Relaxed structures: Cr3Ir

In Cr3Ir, one Ir atom in 8 was replaced by Mo or Pb. All runs used one cell of 32 atoms, in which the atoms and the lattice relaxed.

Cr3Ir (Pm-3n), relaxed in r2SCAN+rVV10+SOC:
{"group": "Pm-3n", "cell": {"a": 4.599}, "sites": [["Cr", "6d", 0, 0.25, 0.5], ["Ir", "2a", 0, 0, 0]]}

Mo substituting for Ir in Cr3Ir (Pm-3n), 1 in 8, relaxed in r2SCAN:
{"group": "Im-3", "cell": {"a": 9.235}, "sites": [["Cr", "24g", 0, 0.1252, 0.2508], ["Cr", "24g", 0, 0.3739, 0.2499], ["Ir", "6b", 0, 0, 0.5], ["Ir", "8c", 0.25, 0.25, 0.25], ["Mo", "2a", 0, 0, 0]]}

Mo substituting for Ir in Cr3Ir (Pm-3n), 1 in 8, relaxed in PBEsol:
{"group": "Im-3", "cell": {"a": 9.196}, "sites": [["Cr", "24g", 0, 0.125, 0.251], ["Cr", "24g", 0, 0.3739, 0.2498], ["Ir", "6b", 0, 0, 0.5], ["Ir", "8c", 0.25, 0.25, 0.25], ["Mo", "2a", 0, 0, 0]]}

Mo substituting for Ir in Cr3Ir (Pm-3n), 1 in 8, relaxed in r2SCAN+rVV10+SOC:
{"group": "Im-3", "cell": {"a": 9.211}, "sites": [["Cr", "24g", 0, 0.1254, 0.251], ["Cr", "24g", 0, 0.374, 0.2496], ["Ir", "6b", 0, 0, 0.5], ["Ir", "8c", 0.25, 0.25, 0.25], ["Mo", "2a", 0, 0, 0]]}

Pb substituting for Ir in Cr3Ir (Pm-3n), 1 in 8, relaxed in r2SCAN:
{"group": "Im-3", "cell": {"a": 9.289}, "sites": [["Cr", "24g", 0, 0.1338, 0.2591], ["Cr", "24g", 0, 0.3715, 0.2492], ["Ir", "6b", 0, 0, 0.5], ["Ir", "8c", 0.25, 0.25, 0.25], ["Pb", "2a", 0, 0, 0]]}

Pb substituting for Ir in Cr3Ir (Pm-3n), 1 in 8, relaxed in PBEsol:
{"group": "Im-3", "cell": {"a": 9.247}, "sites": [["Cr", "24g", 0, 0.1322, 0.2593], ["Cr", "24g", 0, 0.3724, 0.2492], ["Ir", "6b", 0, 0, 0.5], ["Ir", "8c", 0.25, 0.25, 0.25], ["Pb", "2a", 0, 0, 0]]}

Pb substituting for Ir in Cr3Ir (Pm-3n), 1 in 8, relaxed in r2SCAN+rVV10+SOC:
{"group": "Im-3", "cell": {"a": 9.262}, "sites": [["Cr", "24g", 0, 0.1333, 0.259], ["Cr", "24g", 0, 0.3718, 0.2491], ["Ir", "6b", 0, 0, 0.5], ["Ir", "8c", 0.25, 0.25, 0.25], ["Pb", "2a", 0, 0, 0]]}
